Magnetic moments of SrScFeO4 (P212121)

The starting structure is that of SrTlVO4 (P212121), with V replaced by Fe, and Tl replaced by Sc.

Method
VASP relaxed the atoms and the lattice in PBE+U, with PBE PAW potentials (O, Sc_sv, Fe_pv, Sr_sv), a 520 eV cutoff, Gaussian smearing of 0.05 eV, U = 5.3 eV on Fe d and 4×4×2 k-points along the computed cell's own vectors. r2SCAN was run once at that geometry, with no U, from the same starting spins. The spins are collinear and spin–orbit coupling is left out, so no moment has an orbital part. An atom's moment is the part within a sphere round it, so the atoms' moments needn't add up to the cell's. In a test, such moments on V to Ni lay typically 0.2 to 0.4 μB from measured ordered moments. In a test, a search of spin orders like the one below ended with antiparallel spins for three in four known antiferromagnets, and with parallel ones for seven in eight ferromagnets.

Computing times, on virtual CPUs of a shared Intel Xeon server
Method | k-points | Work | Runs | Total CPU time
PBE+U (VASP) | 4×4×2 | 1 cell of 28 atoms, relaxed | 6 | 5.7 h
r2SCAN (VASP) | 4×4×2 | 1 cell of 28 atoms, fixed geometry | 1 | 2 h
A total includes any relaxation, mostly from another method's geometry, and further runs for band edges, spin states, other properties or references, whose cells and meshes can differ.

The atoms moved far, or the cell changed much in shape, as it relaxed. So its bonds may not be those of the starting structure. The PBE+U formation energy is against the pure elements, each relaxed by the same method but with no U on Fe. It includes the fitted corrections of Wang et al. (2021) that the Materials Project uses: −0.687 eV for each O and −2.256 eV for each Fe. In a test on known compounds, such values lay typically 0.05 eV per atom from measured enthalpies, and over 0.18 in one case of ten. It doesn't show whether the crystal is stable against other compounds.

Structure
The crystal is orthorhombic (P212121). Its 28-atom cell in fractional coordinates:
a, b, c = 6.663, 5.956, 10.377 Å; α, β, γ = 90°, 90°, 90°
O 0.2597 0.4485 0.1627
O 0.5105 0.0894 0.0435
O 0.7278 0.5944 0.6752
O 0.0105 0.4106 0.9565
O 0.2722 0.0944 0.8248
O 0.7597 0.0515 0.8373
O 0.2403 0.5515 0.6627
O 0.2278 0.9056 0.3248
O 0.4378 0.6338 0.9295
O 0.9378 0.8662 0.0705
O 0.7403 0.9485 0.3373
O 0.4895 0.5894 0.4565
O 0.7722 0.4056 0.1752
O 0.9895 0.9106 0.5435
O 0.0622 0.3662 0.4295
O 0.5622 0.1338 0.5705
Sc 0.3129 0.3392 0.9741
Sc 0.8129 0.1608 0.0259
Sc 0.6871 0.8392 0.5259
Sc 0.1871 0.6607 0.4741
Fe 0.4984 0.4257 0.6295
Fe 0.5016 0.9257 0.8705
Fe 0.9984 0.0743 0.3705
Fe 0.0016 0.5743 0.1295
Sr 0.975 0.262 0.6756
Sr 0.025 0.762 0.8244
Sr 0.525 0.738 0.1756
Sr 0.475 0.238 0.3244

Spin moments in μB, in the same order of atoms:
PBE+U: 0.12 −0.12 0.15 0.12 −0.15 −0.12 0.12 −0.15 −0.12 0.12 −0.12 0.12 0.15 −0.12 −0.12 0.12 −0.02 0.02 0.02 −0.02 4.18 −4.18 −4.18 4.18 0.00 0.00 0.00 0.00
r2SCAN: 0.16 −0.14 0.20 0.14 −0.20 −0.16 0.16 −0.20 −0.17 0.17 −0.16 0.14 0.20 −0.14 −0.17 0.17 −0.03 0.03 0.03 −0.03 3.98 −3.98 −3.98 3.98 0.00 0.00 0.00 0.00

Results
Property | Method and value
Net spin moment of the 28-atom cell | PBE+U gives 0.00 μB, r2SCAN gives 0.00 μB
Formation energy | PBE+U gives −2.830 eV/atom
Volume | PBE+U gives 14.71 Å³ per atom

In PBE+U the state given has antiparallel spins that cancel, and a gap at the computed k-points. Its spins started with sizes of 5 μB on Fe. The crystal was first relaxed from a start with parallel spins, and two other patterns of signs were then tried at that geometry. The lower lay 7 meV per atom of Fe below the first state, so it was relaxed in its turn and is the one given. The first had parallel spins, with a net moment of 20.00 μB for this cell. So small a difference leaves the true order open. The relaxation kept the symmetry of the atoms and their starting spins. Any distortions of under 0.02 Å were then averaged out.